Relaxed structures: Ge3Si3N8

The amount of O in Ge3Si3N8 was varied, by putting it in place of one N atom (site 1 of 4) in cells of 28 and 14 atoms. In each cell the atoms and the lattice relaxed.

Ge3Si3N8 (C2), relaxed in PBE (GPAW):
{"group": "C2", "cell": {"a": 9.462, "b": 6.709, "c": 6.644, "beta": 134.44}, "sites": [["Ge", "2b", 0, 0.6347, 0.5], ["Ge", "4c", 0.1205, 0.2473, 0.3713], ["N", "4c", 0.0372, 0.4733, 0.7607], ["N", "4c", 0.0375, 0.0181, 0.822], ["N", "4c", 0.2153, 0.7165, 0.2371], ["N", "4c", 0.2248, 0.792, 0.7015], ["Si", "2a", 0, 0.8668, 0], ["Si", "4c", 0.2487, 0.5019, 0.1193]]}

O substituting for N (site 1 of 4) in Ge3Si3N8 (C2), 6.25% O, spin-polarized, relaxed in PBE (GPAW):
28
Lattice="4.7953 -0.0182 -4.67 0.0227 -6.6784 -0.0035 -4.9166 0.0135 -4.7893" pbc="T T T"
N -0.839 -0.1 -8.257
N -1.16 -3.243 -7.984
Si 0.533 -3.368 -7.649
Ge -2.467 -4.261 -7.141
Ge 2.336 -0.929 -7.04
Si -0.628 -0.003 -6.52
N 1.112 -6.535 -6.145
N -1.499 -5.299 -5.941
N 0.826 -3.433 -5.883
N 3.414 -1.952 -5.916
N -1.256 -1.449 -5.694
N 3.668 -4.79 -5.592
Ge -3.125 -1.633 -5.418
Ge 1.786 -4.993 -5.314
Si -4.868 -5.743 -4.792
Si -0.167 -2.469 -4.757
Ge -1.869 -4.991 -4.151
Ge 3.122 -1.68 -4.05
N -3.704 -4.755 -3.884
O 0.698 -1.421 -3.747
N -0.91 -3.502 -3.562
N -3.408 -1.95 -3.591
N 1.447 -5.346 -3.519
N -1.246 -6.443 -3.219
Si 0.448 -6.649 -2.914
Si -0.561 -3.352 -1.829
N 1.174 -3.154 -1.557
N 0.843 -0.107 -1.201

O substituting for N (site 1 of 4) in Ge3Si3N8 (C2), 12.5% O, spin-polarized, relaxed in PBE (GPAW):
14
Lattice="-0.0462 3.296 -4.7449 0.0062 -3.3316 -4.7708 -4.961 3.3506 -0.0047" pbc="T T T"
N -0.799 -0.202 -8.331
Ge -2.481 2.386 -7.139
Si -0.552 -0.048 -6.599
N -3.77 3.45 -6.252
N -1.369 1.376 -6.041
N -1.201 -1.444 -5.69
Si -0.071 -2.441 -4.767
Ge -1.825 1.657 -4.214
O -4.138 1.944 -3.737
N -3.46 4.646 -3.559
N -1.2 0.185 -3.24
Si -4.477 3.379 -2.902
N -4.062 3.291 -1.169
Ge -3.098 1.702 -0.626
